Relaxed structures: Sr2TaNO3

Biaxial strain was applied to Sr2TaNO3 in the (010) plane. Positive strain is tensile. Indices refer to the conventional cell of the ordered crystal (Cmcm). The atoms and the rest of the lattice relaxed, so that the only stress is the imposed one.

Sr2TaNO3 (Cmcm), relaxed in r2SCAN:
{"group": "Cmcm", "cell": {"a": 12.502, "b": 5.778, "c": 5.718}, "sites": [["N", "4b", 0, 0.5, 0], ["O", "4a", 0, 0, 0], ["O", "8g", 0.1604, 0.225, 0.25], ["Sr", "8g", 0.1444, 0.2299, 0.75], ["Ta", "4c", 0, 0.2681, 0.25]]}

Sr2TaNO3 (Cmcm), relaxed in r2SCAN+rVV10:
{"group": "Cmcm", "cell": {"a": 12.475, "b": 5.757, "c": 5.7}, "sites": [["N", "4b", 0, 0.5, 0], ["O", "4a", 0, 0, 0], ["O", "8g", 0.1608, 0.2252, 0.25], ["Sr", "8g", 0.1445, 0.2313, 0.75], ["Ta", "4c", 0, 0.2673, 0.25]]}

Sr2TaNO3 (Cmcm), -1.2% biaxial strain in the (010) plane, relaxed in r2SCAN:
{"group": "Cmcm", "cell": {"a": 12.354, "b": 5.831, "c": 5.65}, "sites": [["N", "4b", 0, 0.5, 0], ["O", "4a", 0, 0, 0], ["O", "8g", 0.1613, 0.2223, 0.25], ["Sr", "8g", 0.1443, 0.2276, 0.75], ["Ta", "4c", 0, 0.2682, 0.25]]}

Sr2TaNO3 (Cmcm), -1.2% biaxial strain in the (010) plane, relaxed in PBEsol:
{"group": "Cmcm", "cell": {"a": 12.234, "b": 5.826, "c": 5.637}, "sites": [["N", "4b", 0, 0.5, 0], ["O", "4a", 0, 0, 0], ["O", "8g", 0.1623, 0.2186, 0.25], ["Sr", "8g", 0.1438, 0.2269, 0.75], ["Ta", "4c", 0, 0.2671, 0.25]]}

Sr2TaNO3 (Cmcm), -1.2% biaxial strain in the (010) plane, relaxed in r2SCAN+rVV10:
{"group": "Cmcm", "cell": {"a": 12.325, "b": 5.811, "c": 5.631}, "sites": [["N", "4b", 0, 0.5, 0], ["O", "4a", 0, 0, 0], ["O", "8g", 0.1617, 0.2223, 0.25], ["Sr", "8g", 0.1444, 0.229, 0.75], ["Ta", "4c", 0, 0.2674, 0.25]]}

Sr2TaNO3 (Cmcm), -2.4% biaxial strain in the (010) plane, relaxed in r2SCAN:
{"group": "Cmcm", "cell": {"a": 12.204, "b": 5.887, "c": 5.581}, "sites": [["N", "4b", 0, 0.5, 0], ["O", "4a", 0, 0, 0], ["O", "8g", 0.1622, 0.2193, 0.25], ["Sr", "8g", 0.1442, 0.2253, 0.75], ["Ta", "4c", 0, 0.2683, 0.25]]}

Sr2TaNO3 (Cmcm), -2.4% biaxial strain in the (010) plane, relaxed in PBEsol:
{"group": "Cmcm", "cell": {"a": 12.086, "b": 5.883, "c": 5.569}, "sites": [["N", "4b", 0, 0.5, 0], ["O", "4a", 0, 0, 0], ["O", "8g", 0.1631, 0.2155, 0.25], ["Sr", "8g", 0.1436, 0.2246, 0.75], ["Ta", "4c", 0, 0.2672, 0.25]]}

Sr2TaNO3 (Cmcm), -2.4% biaxial strain in the (010) plane, relaxed in r2SCAN+rVV10:
{"group": "Cmcm", "cell": {"a": 12.175, "b": 5.867, "c": 5.563}, "sites": [["N", "4b", 0, 0.5, 0], ["O", "4a", 0, 0, 0], ["O", "8g", 0.1625, 0.2191, 0.25], ["Sr", "8g", 0.1442, 0.2266, 0.75], ["Ta", "4c", 0, 0.2676, 0.25]]}

Sr2TaNO3 (Cmcm), -3.6% biaxial strain in the (010) plane, relaxed in r2SCAN:
{"group": "Cmcm", "cell": {"a": 12.053, "b": 5.946, "c": 5.513}, "sites": [["N", "4b", 0, 0.5, 0], ["O", "4a", 0, 0, 0], ["O", "8g", 0.163, 0.2162, 0.25], ["Sr", "8g", 0.144, 0.2226, 0.75], ["Ta", "4c", 0, 0.2686, 0.25]]}

Sr2TaNO3 (Cmcm), -3.6% biaxial strain in the (010) plane, relaxed in PBEsol:
{"group": "Cmcm", "cell": {"a": 11.937, "b": 5.943, "c": 5.5}, "sites": [["N", "4b", 0, 0.5, 0], ["O", "4a", 0, 0, 0], ["O", "8g", 0.1639, 0.2122, 0.25], ["Sr", "8g", 0.1435, 0.2218, 0.75], ["Ta", "4c", 0, 0.2675, 0.25]]}

Sr2TaNO3 (Cmcm), -3.6% biaxial strain in the (010) plane, relaxed in r2SCAN+rVV10:
{"group": "Cmcm", "cell": {"a": 12.025, "b": 5.926, "c": 5.495}, "sites": [["N", "4b", 0, 0.5, 0], ["O", "4a", 0, 0, 0], ["O", "8g", 0.1633, 0.2158, 0.25], ["Sr", "8g", 0.144, 0.2238, 0.75], ["Ta", "4c", 0, 0.2679, 0.25]]}

Sr2TaNO3 (Cmcm), -3.6% biaxial strain in the (010) plane, other dimensions held, relaxed in r2SCAN:
{"group": "Cmcm", "cell": {"a": 12.053, "b": 5.778, "c": 5.513}, "sites": [["N", "4b", 0, 0.5, 0], ["O", "4a", 0, 0, 0], ["O", "8g", 0.1636, 0.2191, 0.25], ["Sr", "8g", 0.1444, 0.2302, 0.75], ["Ta", "4c", 0, 0.2658, 0.25]]}

Sr2TaNO3 (Cmcm), -3.6% biaxial strain in the (010) plane, other dimensions held, relaxed in PBEsol:
{"group": "Cmcm", "cell": {"a": 11.937, "b": 5.769, "c": 5.5}, "sites": [["N", "4b", 0, 0.5, 0], ["O", "4a", 0, 0, 0], ["O", "8g", 0.1645, 0.215, 0.25], ["Sr", "8g", 0.1438, 0.2297, 0.75], ["Ta", "4c", 0, 0.2647, 0.25]]}

Sr2TaNO3 (Cmcm), -3.6% biaxial strain in the (010) plane, other dimensions held, relaxed in r2SCAN+rVV10:
{"group": "Cmcm", "cell": {"a": 12.025, "b": 5.757, "c": 5.495}, "sites": [["N", "4b", 0, 0.5, 0], ["O", "4a", 0, 0, 0], ["O", "8g", 0.1639, 0.2189, 0.25], ["Sr", "8g", 0.1444, 0.2312, 0.75], ["Ta", "4c", 0, 0.2652, 0.25]]}
